Tetragonal Ca2Pb2TeS3 from first principles

This crystal was derived from CaAgSe2 (P4/mmm) by replacing Se by Te, then replacing Ag by Pb, then replacing 75% of the Te by S in an ordered pattern.

Structure relaxed by r2SCAN in the program VASP. Relaxed separately: the hybrid HSE06 (VASP) and PBEsol (VASP).

Computing times, on virtual CPUs of a shared Intel Xeon server
Method | k-points | One run
r2SCAN (VASP) | 4×4×4 | 2.8 min on 1 CPU
PBEsol (VASP) | 4×4×4 | 71 s on 1 CPU
MS0 (VASP) | 4×4×4 | 3 min on 1 CPU
HSE06 (VASP) | 3×3×3 | 3.1 min on 16 CPUs
One run is the wall time to compute the 8-atom cell from scratch, at fixed geometry with those k-points, plus any analysis of its bands, orbitals and charges, which differs between methods. Semilocal runs correct the energies, forces and stresses of HSE06 (VASP) for a coarse k-mesh, and a single run's time leaves them out.

Spin-orbit coupling is left out of the properties listed below, though the crystal holds Pb and Te. The formation energy's elemental references include the S8 molecule. The HSE06 k-mesh is coarse, which can put its gap about 0.05 eV off.

Property | r2SCAN | HSE06 | PBEsol
Band gap (eV) | 1.08 | 1.21 | 0.63
Formation energy (eV/atom) | −1.392 | −1.277 | −1.202
Volume per atom (Å³) | 27.43 | 27.28 | 26.45
Bulk modulus (GPa) | 52 | n/a | 54
Harmonic-mean electron mass (m_e) | 0.187 | 0.179 | 0.152
Harmonic-mean hole mass (m_e) | 0.17 | 0.16 | 0.14

In r2SCAN the gap is direct in this ordered cell; the valence edge is mainly S p and Pb s; the conduction edge is mainly Pb p and S s.

At 0 K, PBEsol finds no imaginary vibration at the zone centre, though the machine-learned potential MACE-MPA-0 finds it unstable, with imaginary vibration at the zone centre (down to 27i cm⁻¹). Its r2SCAN energy of mixing from CaPbTe2 and CaPbS2 in the P4/mmm structure is +68 meV/atom.

The crystal is tetragonal (I4/mmm). Its primitive cell in extended XYZ format, in Å:
8
Lattice="-4.2698 4.2698 0 -4.2698 -4.2698 0 4.2698 0 6.019" pbc="T T T"
Ca -2.135 -2.135 3.01
Ca -2.135 2.135 3.01
S 0 0 3.01
S -2.135 -2.135 0
S -2.135 2.135 0
Te -4.27 0 3.01
Pb 0 0 0.153
Pb 0 0 5.866

Ca has 4 S at 3.01 to 3.02 and 2 Te at 3.02 Å.